Relaxed structures: Sc2C

In Sc2C, a fraction x of the Sc atoms was replaced by Zr. Every composition used one cell of 9 atoms with 6 of these sites, and the atoms and the lattice relaxed.

Sc2C (R-3m), relaxed in BEEF-vdW (VASP):
{"group": "R-3m", "cell": {"a": 3.337, "c": 16.554}, "sites": [["C", "3a", 0, 0, 0], ["Sc", "6c", 0, 0, 0.2587]]}

Sc2C (R-3m), relaxed in r2SCAN+rVV10 (our DFT code):
{"group": "R-3m", "cell": {"a": 3.329, "c": 16.484}, "sites": [["C", "3a", 0, 0, 0], ["Sc", "6c", 0, 0, 0.2586]]}

Sc2C (R-3m), relaxed in HISS (our DFT code):
{"group": "R-3m", "cell": {"a": 3.33, "c": 16.418}, "sites": [["C", "3a", 0, 0, 0], ["Sc", "6c", 0, 0, 0.2588]]}

ZrSc5C3 (Cm), relaxed in PBEsol (our DFT code):
{"group": "Cm", "cell": {"a": 5.713, "b": 9.892, "c": 5.76, "beta": 109.34}, "sites": [["C", "2a", 0.1615, 0.5, 0.0046], ["C", "4b", 0.171, 0.1633, 0.003], ["Sc", "2a", 0.4192, 0.5, 0.7712], ["Sc", "4b", 0.4091, 0.3333, 0.2268], ["Sc", "4b", 0.4258, 0.1682, 0.7712], ["Zr", "2a", 0.4074, 0, 0.2223]]}

ZrSc5C3 (Cm), relaxed in r2SCAN+rVV10 (our DFT code):
{"group": "Cm", "cell": {"a": 5.762, "b": 9.978, "c": 5.785, "beta": 109.42}, "sites": [["C", "2a", 0.1718, 0.5, 0.9948], ["C", "4b", 0.1621, 0.1632, 0.9967], ["Sc", "2a", 0.4143, 0, 0.2298], ["Sc", "4b", 0.4079, 0.3319, 0.2298], ["Sc", "4b", 0.4239, 0.1667, 0.7723], ["Zr", "2a", 0.4261, 0.5, 0.778]]}

ZrSc5C3 (Cm), relaxed in HSE06 (our DFT code):
{"group": "Cm", "cell": {"a": 5.76, "b": 9.973, "c": 5.796, "beta": 109.39}, "sites": [["C", "2a", 0.1613, 0.5, 0.0053], ["C", "4b", 0.1714, 0.163, 0.0033], ["Sc", "2a", 0.4195, 0.5, 0.7714], ["Sc", "4b", 0.4092, 0.3333, 0.2268], ["Sc", "4b", 0.4257, 0.1679, 0.7714], ["Zr", "2a", 0.4066, 0, 0.2202]]}

Zr4Sc2C3 (C2/m), relaxed in PBEsol (our DFT code):
{"group": "C2/m", "cell": {"a": 5.715, "b": 9.912, "c": 5.682, "beta": 109.52}, "sites": [["C", "2b", 0, 0.5, 0], ["C", "4g", 0, 0.1706, 0], ["Sc", "4i", 0.2394, 0, 0.2326], ["Zr", "8j", 0.2458, 0.3356, 0.2313]]}

Zr4Sc2C3 (C2/m), relaxed in LDA (VASP):
{"group": "C2/m", "cell": {"a": 5.679, "b": 9.85, "c": 5.639, "beta": 109.6}, "sites": [["C", "2b", 0, 0.5, 0], ["C", "4g", 0, 0.1705, 0], ["Sc", "4i", 0.2398, 0, 0.233], ["Zr", "8j", 0.2465, 0.3357, 0.2328]]}

Zr4Sc2C3 (C2/m), relaxed in BEEF-vdW (VASP):
{"group": "C2/m", "cell": {"a": 5.772, "b": 10.008, "c": 5.724, "beta": 109.62}, "sites": [["C", "2b", 0, 0.5, 0], ["C", "4g", 0, 0.1704, 0], ["Sc", "4i", 0.2402, 0, 0.2339], ["Zr", "8j", 0.2462, 0.3355, 0.232]]}

Zr4Sc2C3 (C2/m), relaxed in r2SCAN+rVV10 (our DFT code):
{"group": "C2/m", "cell": {"a": 5.761, "b": 9.991, "c": 5.718, "beta": 109.56}, "sites": [["C", "2b", 0, 0.5, 0], ["C", "4g", 0, 0.1708, 0], ["Sc", "4i", 0.2395, 0, 0.2329], ["Zr", "8j", 0.246, 0.3356, 0.2314]]}

Zr4Sc2C3 (C2/m), relaxed in HISS (our DFT code):
{"group": "C2/m", "cell": {"a": 5.745, "b": 9.962, "c": 5.73, "beta": 109.49}, "sites": [["C", "2b", 0, 0.5, 0], ["C", "4g", 0, 0.1705, 0], ["Sc", "4i", 0.2388, 0, 0.2309], ["Zr", "8j", 0.2451, 0.3355, 0.2285]]}

Zr4Sc2C3 (C2/m), relaxed in HSE06 (our DFT code):
{"group": "C2/m", "cell": {"a": 5.752, "b": 9.97, "c": 5.732, "beta": 109.52}, "sites": [["C", "2b", 0, 0.5, 0], ["C", "4g", 0, 0.1706, 0], ["Sc", "4i", 0.2389, 0, 0.2315], ["Zr", "8j", 0.2454, 0.3356, 0.2289]]}

Zr5ScC3 (Cm), relaxed in PBEsol (our DFT code):
{"group": "Cm", "cell": {"a": 5.72, "b": 9.911, "c": 5.675, "beta": 109.62}, "sites": [["C", "2a", 0.3308, 0, 0.0009], ["C", "4b", 0.3345, 0.3321, 0.9994], ["Sc", "2a", 0.0885, 0.5, 0.7667], ["Zr", "2a", 0.0736, 0, 0.2323], ["Zr", "4b", 0.0794, 0.3349, 0.2326], ["Zr", "4b", 0.0896, 0.1667, 0.768]]}

Zr5ScC3 (Cm), relaxed in r2SCAN+rVV10 (our DFT code):
{"group": "Cm", "cell": {"a": 5.763, "b": 9.989, "c": 5.717, "beta": 109.58}, "sites": [["C", "2a", 0.3359, 0, 0.9992], ["C", "4b", 0.3323, 0.3321, 0.001], ["Sc", "2a", 0.0781, 0, 0.2329], ["Zr", "2a", 0.0935, 0.5, 0.7682], ["Zr", "4b", 0.0766, 0.3333, 0.2312], ["Zr", "4b", 0.0874, 0.1652, 0.7677]]}

Zr5ScC3 (Cm), relaxed in HSE06 (our DFT code):
{"group": "Cm", "cell": {"a": 5.751, "b": 9.966, "c": 5.731, "beta": 109.5}, "sites": [["C", "2a", 0.3309, 0, 0.0006], ["C", "4b", 0.3343, 0.3322, 0.999], ["Sc", "2a", 0.0892, 0.5, 0.7689], ["Zr", "2a", 0.0724, 0, 0.2294], ["Zr", "4b", 0.0784, 0.3347, 0.2298], ["Zr", "4b", 0.091, 0.1667, 0.7718]]}

Zr2C (C2/m), relaxed in r2SCAN+rVV10 (our DFT code):
{"group": "C2/m", "cell": {"a": 5.77, "b": 3.33, "c": 5.702, "beta": 109.74}, "sites": [["C", "2a", 0, 0, 0], ["Zr", "4i", 0.2446, 0.5, 0.2338]]}

Zr2C (C2/m), relaxed in HISS (our DFT code):
{"group": "C2/m", "cell": {"a": 5.76, "b": 3.321, "c": 5.718, "beta": 109.76}, "sites": [["C", "2a", 0, 0, 0], ["Zr", "4i", 0.2437, 0.5, 0.2295]]}

Zr2C (C2/m), relaxed in HSE06 (our DFT code):
{"group": "C2/m", "cell": {"a": 5.764, "b": 3.324, "c": 5.717, "beta": 109.76}, "sites": [["C", "2a", 0, 0, 0], ["Zr", "4i", 0.2438, 0.5, 0.2302]]}
